Computed properties of Hg4Zn4S3Te5 (P3m1)

The starting structure is that of ZnTe (P6_3mc), with 3/8 of the Te replaced by S and 1/2 of the Zn replaced by Hg in one ordered arrangement.

Method
PBEsol: plane-wave DFT (VASP), gave the structure
PET-MAD-S 1.6+D3(BJ): machine-learned potential, relaxed for itself

Computing times, on virtual CPUs of a shared server
Method | k-points | One run
PBEsol (VASP) | 7×7×1 | 5.1 min on 1 CPU
PET-MAD-S 1.6+D3(BJ) | n/a | under 1 s on 1 CPU
One run is the wall time to compute the 16-atom cell from scratch, at fixed geometry with those k-points, plus any analysis of its bands, orbitals and charges, which differs between methods.

A machine-learned potential finds that this structure, once disturbed, distorts and gains at least 14 meV per atom. The formation energy's elemental references include the S8 molecule.

Structure
The crystal is trigonal (P3m1). Its primitive cell in fractional coordinates:
a, b, c = 4.258, 4.258, 28.252 Å; α, β, γ = 90°, 90°, 120°
S 0.3333 0.6667 0.1139
S 0.6667 0.3333 0.2159
S 0.3333 0.6667 0.5838
Zn 0.6667 0.3333 0.1341
Zn 0.6667 0.3333 0.3758
Zn 0.3333 0.6667 0.5017
Zn 0.6667 0.3333 0.6035
Te 0.3333 0.6667 0.344
Te 0.6667 0.3333 0.4687
Te 0.6667 0.3333 0.6966
Te 0.3333 0.6667 0.8383
Te 0.6667 0.3333 0.9802
Hg 0.3333 0.6667 0.0249
Hg 0.3333 0.6667 0.2448
Hg 0.3333 0.6667 0.7408
Hg 0.6667 0.3333 0.8828

Stability
At 0 K, PET-MAD-S 1.6+D3(BJ) finds a vibration that is very soft or unstable.

Properties
Property | PBEsol | PET-MAD-S 1.6+D3(BJ)
Formation energy (eV/atom) | −0.278 | −0.409
Volume per atom (Å³) | 27.73 | 27.80
Bulk modulus (GPa) | n/a | 51

It has no band gap in PBEsol.